Relaxed structures: Mg2Ni

In Mg2Ni, every Ni atom was replaced by Rh, Pd or Pt. Each began in the structure of Mg2Ni, and the atoms and the lattice relaxed within its symmetry.

Mg2Ni (I4/mcm), relaxed in BEEF-vdW (VASP):
{"group": "I4/mcm", "cell": {"a": 6.242, "c": 5.367}, "sites": [["Mg", "8h", 0.1752, 0.3248, 0.5], ["Ni", "4a", 0, 0, 0.25]]}

Mg2Ni (I4/mcm), relaxed in TPSS (VASP):
{"group": "I4/mcm", "cell": {"a": 6.206, "c": 5.278}, "sites": [["Mg", "8h", 0.175, 0.325, 0.5], ["Ni", "4a", 0, 0, 0.25]]}

Mg2Rh (I4/mcm), relaxed in BEEF-vdW (VASP):
{"group": "I4/mcm", "cell": {"a": 6.195, "c": 5.951}, "sites": [["Mg", "8h", 0.189, 0.311, 0.5], ["Rh", "4a", 0, 0, 0.25]]}

Mg2Rh (I4/mcm), relaxed in TPSS (VASP):
{"group": "I4/mcm", "cell": {"a": 6.167, "c": 5.844}, "sites": [["Mg", "8h", 0.1868, 0.3132, 0.5], ["Rh", "4a", 0, 0, 0.25]]}

Mg2Pd (I4/mcm), relaxed in BEEF-vdW (VASP):
{"group": "I4/mcm", "cell": {"a": 6.391, "c": 5.739}, "sites": [["Mg", "8h", 0.1755, 0.3245, 0.5], ["Pd", "4a", 0, 0, 0.25]]}

Mg2Pd (I4/mcm), relaxed in TPSS (VASP):
{"group": "I4/mcm", "cell": {"a": 6.353, "c": 5.653}, "sites": [["Mg", "8h", 0.1762, 0.3238, 0.5], ["Pd", "4a", 0, 0, 0.25]]}

Mg2Pt (I4/mcm), relaxed in BEEF-vdW (VASP):
{"group": "I4/mcm", "cell": {"a": 6.38, "c": 5.713}, "sites": [["Mg", "8h", 0.1792, 0.3208, 0.5], ["Pt", "4a", 0, 0, 0.25]]}

Mg2Pt (I4/mcm), relaxed in TPSS (VASP):
{"group": "I4/mcm", "cell": {"a": 6.348, "c": 5.651}, "sites": [["Mg", "8h", 0.18, 0.32, 0.5], ["Pt", "4a", 0, 0, 0.25]]}

Mg2Pt (I4/mcm), held on the lattice of Mg2Ni, relaxed in r2SCAN (our DFT code):
{"group": "I4/mcm", "cell": {"a": 6.176, "c": 5.287}, "sites": [["Mg", "8h", 0.1712, 0.3288, 0.5], ["Pt", "4a", 0, 0, 0.25]]}

Mg2Pt (I4/mcm), held on the lattice of Mg2Ni, relaxed in PBEsol (our DFT code):
{"group": "I4/mcm", "cell": {"a": 6.177, "c": 5.256}, "sites": [["Mg", "8h", 0.1703, 0.3297, 0.5], ["Pt", "4a", 0, 0, 0.25]]}

Mg2Pt (I4/mcm), held on the lattice of Mg2Ni, relaxed in BEEF-vdW (VASP):
{"group": "I4/mcm", "cell": {"a": 6.242, "c": 5.368}, "sites": [["Mg", "8h", 0.1689, 0.3311, 0.5], ["Pt", "4a", 0, 0, 0.25]]}

Mg2Pt (I4/mcm), held on the lattice of Mg2Ni, relaxed in TPSS (VASP):
{"group": "I4/mcm", "cell": {"a": 6.206, "c": 5.278}, "sites": [["Mg", "8h", 0.1688, 0.3312, 0.5], ["Pt", "4a", 0, 0, 0.25]]}
